Cs2NiF5 (C2/m)

The starting structure is that of K2FeF5 (C2/m), with Fe replaced by Ni, and K replaced by Cs.

VASP relaxed the atoms and the lattice in PBE+U, with PBE PAW potentials (F, Ni_pv, Cs_sv), a 520 eV cutoff, Gaussian smearing of 0.05 eV, U = 6.2 eV on Ni d and 4×4×3 k-points along the computed cell's own vectors. r2SCAN was run once at that geometry, with no U, from the same starting spins. The spins are collinear and spin–orbit coupling is left out, so no moment has an orbital part. An atom's moment is the part within a sphere round it, so the atoms' moments needn't add up to the cell's. In a test, such moments on V to Ni lay typically 0.2 to 0.4 μB from measured ordered moments. In a test, a search of spin orders like the one below ended with antiparallel spins for three in four known antiferromagnets, and with parallel ones for seven in eight ferromagnets.

Computing times, on virtual CPUs of a shared Intel Xeon server
Method | k-points | Work | Runs | Total CPU time
PBE+U (VASP) | 4×4×3 | 1 cell of 16 atoms, relaxed | 13 | 11 h
r2SCAN (VASP) | 4×4×3 | 1 cell of 16 atoms, fixed geometry | 1 | 1.8 h
A total includes any relaxation, mostly from another method's geometry, and further runs for band edges, spin states, other properties or references, whose cells and meshes can differ.

A machine-learned potential finds that the relaxed structure, once disturbed, distorts and gains about 8 meV per atom or more. The PBE+U formation energy is against the pure elements, each relaxed by the same method but with no U on Ni. It includes the fitted corrections of Wang et al. (2021) that the Materials Project uses: −0.462 eV for each F and −2.541 eV for each Ni. In a test on known compounds, such values lay typically 0.05 eV per atom from measured enthalpies, and over 0.18 in one case of ten. It doesn't show whether the crystal is stable against other compounds.

The crystal is monoclinic (C2/m). Its 16-atom cell in JSON:
{"lattice_angstrom": [[7.2744, -3.0348, 0.0941], [7.2744, 3.0348, 0.0941], [-3.7565, 0.0, 6.9853]], "species": ["F", "F", "F", "F", "F", "F", "F", "F", "F", "F", "Ni", "Ni", "Cs", "Cs", "Cs", "Cs"], "fractional": [[0.5, 0.0, 0.5], [0.0, 0.5, 0.5], [0.9222, 0.9222, 0.6557], [0.0778, 0.0778, 0.3443], [0.6722, 0.6722, 0.6878], [0.3278, 0.3278, 0.3122], [0.6331, 0.0776, 0.8867], [0.0776, 0.6331, 0.8867], [0.3669, 0.9224, 0.1133], [0.9224, 0.3669, 0.1133], [0.8051, 0.8051, 0.6974], [0.1949, 0.1949, 0.3026], [0.5301, 0.5301, 0.2609], [0.4699, 0.4699, 0.7391], [0.8325, 0.8325, 0.2191], [0.1675, 0.1675, 0.7809]]}

Spin moments in μB, in the same order of atoms:
PBE+U: 0.00 0.00 0.13 −0.13 0.12 −0.12 0.13 0.13 −0.13 −0.13 2.30 −2.30 0.00 0.00 0.00 0.00
r2SCAN: 0.00 0.00 0.16 −0.16 0.14 −0.14 0.15 0.15 −0.15 −0.15 2.16 −2.16 0.00 0.00 0.00 0.00

Net spin moment of the 16-atom cell: PBE+U gives 0.00 μB, r2SCAN gives 0.00 μB
Formation energy: PBE+U gives −2.540 eV/atom
Volume: PBE+U gives 19.41 Å³ per atom

In PBE+U the state given has antiparallel spins that cancel, and a gap at the computed k-points. Its spins started with sizes of 3 μB on Ni. The crystal was first relaxed from a start with parallel spins, and one other pattern of signs was then tried at that geometry. That lay 41 meV per atom of Ni below the first state, so it was relaxed in its turn and is the one given. The first had parallel spins, with a net moment of 6.00 μB for this cell. An order that wasn't tried may lie lower. The same was done from low starting moments on Ni, which ended 20 meV per atom higher, with up to 1.1 μB on Ni. The relaxation kept the symmetry of the atoms and their starting spins. Any distortions of under 0.02 Å were then averaged out.